Relaxed structures: In3Al5P8

In In3Al5P8, one Al atom in 10 (site 4 of 5) was replaced by Ga, Ge or Hg. All runs used one cell of 32 atoms, in which the atoms and the lattice relaxed.

Ga substituting for Al (site 4 of 5) in In3Al5P8 (Cm), 1 in 10, relaxed in PBEsol:
32
Lattice="-0.6063 -3.9711 6.8549 0.606 -3.9714 -6.855 13.0059 1.9861 -0.0023" pbc="T T T"
P 1.069 -3.971 -4.416
In 3.597 -3.971 -4.255
P 10.879 -3.968 -3.511
Al 13.261 -3.968 -3.397
Al 13.26 -0.003 -3.397
P 7.547 -1.985 -2.801
Ga 9.924 -1.985 -2.588
P 4.333 -3.97 -1.837
Al 6.697 -3.971 -1.716
Al 6.696 0 -1.716
P 1.097 -5.958 -1.187
P 1.095 -1.985 -1.187
Al 3.443 -5.957 -0.871
Al 3.44 -1.986 -0.871
P 10.554 -5.957 -0.334
P 10.556 -1.985 -0.334
In 0.051 -3.972 -0.056
P 7.128 -3.971 0.644
P 7.126 0 0.644
In 9.645 -3.971 0.889
In 9.644 0 0.889
P 3.98 -5.956 1.425
P 3.977 -1.987 1.424
Al 6.324 -5.956 1.716
Al 6.32 -1.986 1.715
P 0.453 -3.971 2.439
In 2.985 -3.971 2.6
P 10.273 -3.974 3.344
P 6.937 -1.985 4.052
Al 9.319 -1.985 4.264
P 3.726 -3.972 5.017
In -0.556 -3.971 6.801

Ge substituting for Al (site 4 of 5) in In3Al5P8 (Cm), 1 in 10, relaxed in PBEsol:
32
Lattice="-0.6037 -3.9956 6.8342 0.6033 -3.995 -6.8338 12.9808 1.9982 0.0004" pbc="T T T"
Al 6.921 -1.999 -5.12
P 1.048 -3.995 -4.385
In 3.583 -3.995 -4.24
P 10.859 -4.068 -3.496
Al 13.248 -4.008 -3.383
P 7.529 -1.998 -2.766
Ge 9.94 -1.998 -2.661
P 4.328 -3.991 -1.828
Al 6.686 -4.002 -1.689
Al 6.685 0.008 -1.692
P 1.105 -6.005 -1.179
P 1.098 -1.985 -1.183
Al 3.46 -5.997 -0.873
Al 3.449 -1.994 -0.874
P 10.523 -1.998 -0.372
P 10.535 -5.992 -0.297
In 0.062 -3.996 -0.093
P 7.1 -3.991 0.664
P 7.103 -0.004 0.661
In 9.608 -3.987 0.879
In 9.611 -0.007 0.88
P 3.976 -5.998 1.427
P 3.964 -1.992 1.422
Al 6.302 -1.996 1.723
P 0.446 -3.996 2.405
In 2.982 -3.995 2.575
P 10.253 -3.922 3.337
Al 12.64 -3.981 3.449
P 6.908 -1.997 4.061
Al 9.272 -1.997 4.294
P 3.724 -4 4.992
In -0.545 -3.995 6.789

Hg substituting for Al (site 4 of 5) in In3Al5P8 (Cm), 1 in 10, spin-polarized, relaxed in PBEsol:
32
Lattice="-0.5942 -3.9863 6.8311 0.5932 -3.9893 -6.833 13.1343 1.9956 0.0331" pbc="T T T"
P 1.079 -3.99 -4.388
In 3.62 -3.989 -4.234
P 11.047 -4.075 -3.495
P 7.43 -1.995 -2.789
Hg 9.911 -1.992 -2.638
P 4.336 -4.002 -1.809
Al 6.708 -3.997 -1.7
P 1.077 -5.987 -1.173
P 1.116 -1.987 -1.164
Al 3.421 -5.984 -0.869
Al 3.474 -1.991 -0.857
P 10.662 -5.981 -0.297
P 10.73 -1.992 -0.246
In 0.085 -3.982 -0.022
P 7.203 -3.988 0.658
P 7.214 0.002 0.66
In 9.728 -3.986 0.918
In 9.731 0 0.918
P 4.009 -5.991 1.405
P 4.05 -1.983 1.432
Al 6.352 -5.986 1.706
Al 6.4 -1.989 1.725
P 0.567 -3.985 2.453
In 3.089 -3.986 2.602
P 10.462 -3.897 3.34
Al 12.829 -3.967 3.479
Al 12.816 -0.016 3.472
P 7.02 -1.992 4.062
Al 9.418 -1.992 4.269
P 3.762 -3.971 5.034
Al 6.127 -3.978 5.137
In -0.555 -3.991 6.789
